Relaxed structures: GaAl3AsSb3

One point defect at a time was put into GaAl3AsSb3: As vacancy; Sb vacancy (next to 1 Al and 3 Ga). The perfect cell has 32 atoms. Its lattice was held, and the atoms relaxed.

GaAl3AsSb3 (R3m), relaxed in r2SCAN (VASP):
{"group": "R3m", "cell": {"a": 4.277, "c": 41.912}, "sites": [["Al", "3a", 0, 0, 0.2462], ["Al", "3a", 0, 0, 0.5036], ["Al", "3a", 0, 0, 0.9991], ["As", "3a", 0, 0, 0.5625], ["Ga", "3a", 0, 0, 0.7513], ["Sb", "3a", 0, 0, 0.0628], ["Sb", "3a", 0, 0, 0.31], ["Sb", "3a", 0, 0, 0.8145]]}

A neutral As vacancy in GaAl3AsSb3 (R3m), 32-atom cell, relaxed in r2SCAN (VASP):
31
Lattice="8.5536 0 0 4.2768 -7.4076 0 -4.2768 2.4692 -13.9708" pbc="T T T"
Sb 8.54 -4.957 -11.362
Sb 4.266 -4.946 -11.389
Sb 6.394 -1.239 -11.362
Sb 2.124 -1.245 -11.266
Ga 6.398 -3.715 -10.431
Ga 4.283 0.002 -10.35
Ga 2.132 -3.767 -10.344
Ga -0.057 0.023 -10.344
Sb 6.398 -3.715 -7.791
Sb 2.065 -3.973 -7.654
Sb 4.211 -0.04 -7.682
Sb -0.268 0.068 -7.654
Al 4.178 -2.57 -6.9
Al 0.029 -2.454 -6.903
Al 2.003 1.197 -6.9
Al 6.103 1.053 -6.04
As 6.465 -6.184 -4.433
As 8.576 -2.458 -4.446
As 4.293 -2.424 -4.433
Al 8.707 -4.967 -3.969
Al 6.468 -1.09 -3.969
Al 2.118 -1.248 -3.673
Al 4.778 -4.651 -3.503
Sb 8.605 -4.94 -1.173
Sb 6.441 -1.191 -1.173
Sb 2.173 -1.216 -1.005
Sb 4.328 -4.91 -0.918
Al 8.611 -7.376 -0.112
Al 2.119 -3.69 -0.082
Al 6.521 -3.644 -0.062
Al 0.004 -0.026 -0.082

A neutral As vacancy in GaAl3AsSb3 (R3m), 32-atom cell, relaxed in PBE (VASP):
31
Lattice="8.6375 0 0 4.3188 -7.4803 0 -4.3188 2.4934 -14.0964" pbc="T T T"
Sb 4.307 -4.995 -11.499
Sb 8.623 -5.004 -11.472
Sb 6.457 -1.253 -11.472
Sb 2.146 -1.256 -11.376
Ga 6.459 -3.753 -10.522
Ga 2.152 -3.804 -10.435
Ga -0.058 0.023 -10.435
Ga 4.326 0.002 -10.444
Sb 6.465 -3.749 -7.849
Sb 2.083 -4.025 -7.709
Sb 4.246 -0.043 -7.74
Sb -0.283 0.074 -7.709
Al 4.215 -2.601 -6.963
Al 0.036 -2.474 -6.962
Al 2.016 1.209 -6.963
Al 6.15 1.056 -6.077
As 6.535 -6.245 -4.473
As 8.66 -2.482 -4.483
As 4.339 -2.441 -4.473
Al 8.801 -5.023 -4.016
Al 6.53 -1.09 -4.016
Al 2.138 -1.261 -3.701
Al 4.835 -4.691 -3.527
Sb 8.69 -4.989 -1.193
Sb 6.504 -1.203 -1.193
Sb 2.198 -1.226 -1.009
Sb 4.372 -4.958 -0.918
Al 8.701 -7.446 -0.118
Al 2.135 -3.727 -0.09
Al 6.589 -3.678 -0.072
Al 0.001 -0.03 -0.09

A neutral Sb vacancy (next to 1 Al and 3 Ga) in GaAl3AsSb3 (R3m), 32-atom cell, relaxed in r2SCAN (VASP):
31
Lattice="8.5536 0 0 4.2768 -7.4076 0 -4.2768 2.4692 -13.9708" pbc="T T T"
Al 4.186 2.258 -13.552
Sb 4.284 -4.984 -11.361
Sb 6.335 -1.218 -11.359
Sb 2.134 -1.144 -11.375
Ga 4.262 0.471 -10.836
Ga 6.471 -3.714 -10.501
Ga -0.067 -0.049 -10.413
Ga 2.446 -3.483 -10.288
Sb 4.267 0.106 -7.998
Sb 6.407 -3.679 -7.807
Sb -0.002 0.032 -7.766
Sb 2.149 -3.663 -7.695
Al 6.442 -6.154 -6.853
Al 10.655 -6.183 -6.85
Al 4.301 -2.341 -6.853
Al 8.521 -2.432 -6.823
As 6.402 -6.189 -4.367
As 10.663 -6.191 -4.365
As 4.263 -2.468 -4.313
As 8.53 -2.479 -4.345
Al 4.257 -4.998 -3.6
Al 8.53 -4.956 -3.631
Al 2.095 -1.234 -3.593
Al 6.41 -1.236 -3.59
Sb 8.537 -4.959 -0.96
Sb 4.236 -5.193 -0.87
Sb 2.034 -1.268 -0.883
Sb 6.383 -1.298 -0.888
Al 6.326 -3.81 -0.062
Al 4.214 -0.034 -0.064
Al 2.175 -3.769 -0.043

A neutral Sb vacancy (next to 1 Al and 3 Ga) in GaAl3AsSb3 (R3m), 32-atom cell, relaxed in PBE (VASP):
31
Lattice="8.6375 0 0 4.3188 -7.4803 0 -4.3188 2.4934 -14.0964" pbc="T T T"
Al 4.253 2.258 -13.713
Sb 4.317 -5.053 -11.478
Sb 2.183 -1.153 -11.485
Sb 6.395 -1.199 -11.472
Ga 4.307 0.548 -10.971
Ga 6.407 -3.677 -10.516
Ga -0.044 -0.07 -10.5
Ga 2.446 -3.532 -10.389
Sb 4.308 0.102 -8.082
Sb 2.166 -3.704 -7.756
Sb 6.461 -3.713 -7.82
Sb -0.004 0.038 -7.823
Al 6.515 -6.231 -6.905
Al 10.746 -6.25 -6.907
Al 4.326 -2.351 -6.906
Al 8.612 -2.447 -6.878
As 6.469 -6.254 -4.399
As 10.77 -6.255 -4.4
As 4.305 -2.494 -4.352
As 8.618 -2.507 -4.378
Al 8.618 -5.009 -3.659
Al 4.301 -5.047 -3.637
Al 2.124 -1.252 -3.631
Al 6.473 -1.253 -3.631
Sb 8.625 -5.004 -0.965
Sb 4.288 -5.264 -0.888
Sb 2.08 -1.298 -0.903
Sb 6.455 -1.321 -0.908
Al 6.384 -3.852 -0.068
Al 2.214 -3.823 -0.054
Al 4.273 -0.035 -0.083
